Relaxed structures: WCo3Al2

Films of WCo3Al2 with (101) faces were cut to different thicknesses. Each has the bulk's composition, and bare surfaces. Indices refer to the conventional cell of the ordered crystal (P4/mmm). On the cubic axes of the simpler crystal in which Al and W aren't told apart, (101) is of the type {310}. The in-plane lattice was held at the bulk's, and all atoms relaxed.

WCo3Al2 (P4/mmm), relaxed in PBEsol:
{"group": "P4/mmm", "cell": {"a": 2.738, "c": 9.357}, "sites": [["Al", "2g", 0, 0, 0.3441], ["Co", "1d", 0.5, 0.5, 0.5], ["Co", "2h", 0.5, 0.5, 0.1858], ["W", "1a", 0, 0, 0]]}

The (101) surface of WCo3Al2 (P4/mmm), 5.3 Å film, relaxed in PBEsol:
12
Lattice="9.7491 0 0 0 2.7375 0 0 0 17.4356" pbc="T T F"
Al 5.875 0 6.5
Co 1.169 1.369 6.719
Co 4.191 1.369 7.387
W 9.062 0 7.534
Al 2.383 0 8.24
Co 6.947 1.369 8.158
Al 5.06 0 9.196
Co 0.496 1.369 9.278
W 8.131 0 9.902
Co 3.252 1.369 10.048
Co 6.274 1.369 10.716
Al 1.568 0 10.935

The (101) surface of WCo3Al2 (P4/mmm), 5.3 Å film, relaxed in r2SCAN:
12
Lattice="9.7647 0 0 0 2.7402 0 0 0 17.4356" pbc="T T F"
Al 5.86 0 6.495
Co 1.187 1.37 6.746
Co 4.175 1.37 7.38
W 9.065 0 7.54
Co 6.94 1.37 8.146
Al 2.389 0 8.266
Al 5.066 0 9.17
Co 0.515 1.37 9.29
W 8.154 0 9.896
Co 3.28 1.37 10.055
Co 6.268 1.37 10.689
Al 1.595 0 10.941

The (101) surface of WCo3Al2 (P4/mmm), 7.9 Å film, relaxed in PBEsol:
18
Lattice="9.7491 0 0 0 2.7375 0 0 0 20.0629" pbc="T T F"
Al 5.927 0 6.49
Co 1.098 1.369 6.698
Co 4.189 1.369 7.321
W 9.06 0 7.585
Al 2.397 0 8.188
Co 6.961 1.369 8.183
Al 5.088 0 9.072
Co 0.58 1.369 9.25
W 8.212 0 10.031
Co 3.337 1.369 10.031
Co 6.094 1.369 10.813
Al 1.587 0 10.99
Al 4.277 0 11.875
Co 9.462 1.369 11.88
W 7.364 0 12.478
Co 2.485 1.369 12.742
Co 5.576 1.369 13.365
Al 0.747 0 13.573

The (101) surface of WCo3Al2 (P4/mmm), 7.9 Å film, relaxed in r2SCAN:
18
Lattice="9.7647 0 0 0 2.7402 0 0 0 20.0629" pbc="T T F"
Al 5.916 0 6.49
Co 1.1 1.37 6.705
Co 4.192 1.37 7.338
W 9.06 0 7.58
Al 2.404 0 8.191
Co 6.954 1.37 8.178
Al 5.097 0 9.078
Co 0.593 1.37 9.239
W 8.225 0 10.031
Co 3.343 1.37 10.031
Co 6.092 1.37 10.824
Al 1.588 0 10.985
Al 4.282 0 11.872
Co 9.495 1.37 11.885
W 7.389 0 12.483
Co 2.493 1.37 12.725
Co 5.585 1.37 13.358
Al 0.769 0 13.573

The (101) surface of WCo3Al2 (P4/mmm), 10.5 Å film, spin-polarized, relaxed in PBEsol:
24
Lattice="9.7491 0 0 0 2.7375 0 0 0 22.6903" pbc="T T F"
Al 5.952 0 6.501
Co 1.043 1.369 6.601
Co 4.207 1.369 7.329
W 9.073 0 7.575
Al 2.356 0 8.111
Co 6.991 1.369 8.199
Al 5.115 0 9.067
Co 0.567 1.369 9.261
Co 3.308 1.369 9.963
W 8.213 0 10.085
Co 6.123 1.369 10.817
Al 1.597 0 10.976
Al 4.309 0 11.715
Co 9.532 1.369 11.873
W 7.442 0 12.606
Co 2.598 1.369 12.727
Co 5.339 1.369 13.43
Al 0.791 0 13.623
Co 8.664 1.369 14.491
Al 3.55 0 14.58
W 6.582 0 15.116
Co 1.699 1.369 15.361
Co 4.863 1.369 16.089
Al 9.702 0 16.19

The (101) surface of WCo3Al2 (P4/mmm), 10.5 Å film, spin-polarized, relaxed in r2SCAN (doubtful):
24
Lattice="9.7647 0 0 0 2.7402 0 0 0 22.6903" pbc="T T F"
Al 5.995 0 6.479
Co 1.053 1.37 6.519
Co 4.191 1.37 7.26
W 9.104 0 7.546
Al 2.337 0 8.133
Co 7.004 1.37 8.178
Al 5.115 0 9.034
Co 0.573 1.37 9.272
Co 3.323 1.37 9.956
W 8.244 0 10.086
Co 6.13 1.37 10.78
Al 1.596 0 10.987
Al 4.319 0 11.703
Co 9.55 1.37 11.91
W 7.436 0 12.604
Co 2.592 1.37 12.735
Co 5.342 1.37 13.418
Al 0.8 0 13.657
Co 8.676 1.37 14.512
Al 3.578 0 14.557
W 6.576 0 15.144
Co 1.724 1.37 15.43
Al 9.685 0 16.211
Co 4.862 1.37 16.172
